IrPt2Fe (Pmmm)

IrPt2Fe was built from CoPt2Cu (Pmmm) by replacing Co by Ir, then replacing Cu by Fe.

Method
Our DFT code relaxed the cell in PBEsol, with our DFT code's soft PAW datasets, plane waves to 420 eV, Gaussian smearing of 0.1 eV. A copy was also relaxed with the hybrid HSE06 (our DFT code) and the machine-learned potential PET-OMat-S.

Computing times, on virtual CPUs of a shared AMD EPYC server
Method | k-points | One run
PBEsol (our DFT code) | 13×9×7 | 47 s on 1 CPU
MN15-L (VASP) | 13×9×7 | not given
r2SCAN (VASP) | 13×9×7 | not given
HSE06 (our DFT code) | 11×7×6 | 56 s on 6 CPUs
PET-OMat-S | n/a | under 1 s on 1 CPU
PBEsol+DMFT (w2dynamics) | 18×12×10 | not given
One run is the wall time to compute the 4-atom cell from scratch, at fixed geometry with those k-points, plus any analysis of its bands, orbitals and charges, which differs between methods. DMFT's k-points and times are for primitive cells, which can have fewer atoms, and one run covers its bands and all the iterations of its loop.

HSE06 tends to make a metal's bands too wide and its moments too large, so a GGA is often nearer to measurement. The density of states is a broadened average over interpolated bands, and can be 20% or more from the value at the Fermi level itself. Bulk IrPt2Fe was computed with parallel spins. At its relaxed geometry under PBEsol, the lower of two antiparallel starts ends about 25 meV per magnetic atom lower, so the moment, gap and stability given are not the ground state's.

Properties
Property | Method and value
Formation energy (eV/atom) | PBEsol gives −0.027, PET-OMat-S gives −0.056
Spin moment per atom (μB) | PBEsol gives 0.78, HSE06 gives 1.39
Volume per atom (Å³) | PBEsol gives 14.02, PET-OMat-S gives 14.59
Bulk modulus (GPa) | PBEsol gives 271, PET-OMat-S gives 209
Density of states at E_F (states/eV per atom) | PBEsol gives 1.28, HSE06 gives 0.41
Shear modulus (GPa) | PBEsol gives 110, PET-OMat-S gives 92

It has no band gap in PBEsol, and the states at the Fermi level are mainly Ir d, Pt d and Fe d. It has none in HSE06 either. Dynamical mean-field theory (PBEsol+DMFT in w2dynamics; U = 6.6 eV and J = 0.82 eV on Fe d) describes the paramagnet at 600 K. Such results depend on U and J. The paramagnet is a bad metal, in which d electrons of Fe scatter too strongly to form quasiparticles, so it has no mass enhancement. It has unscreened d moments of up to 2.5 μB.

Stability
At 0 K, PBEsol finds no imaginary vibration at the zone centre.

Structure
data_IrPt2Fe
_symmetry_space_group_name_H-M 'Pmmm'
_symmetry_Int_Tables_number 47
_cell_length_a 2.692
_cell_length_b 3.851
_cell_length_c 5.41
_cell_angle_alpha 90
_cell_angle_beta 90
_cell_angle_gamma 90
loop_
_atom_site_label
_atom_site_fract_x
_atom_site_fract_y
_atom_site_fract_z
Ir1 0 0 0
Fe1 0 0 0.5
Pt1 0.5 0.5 0.254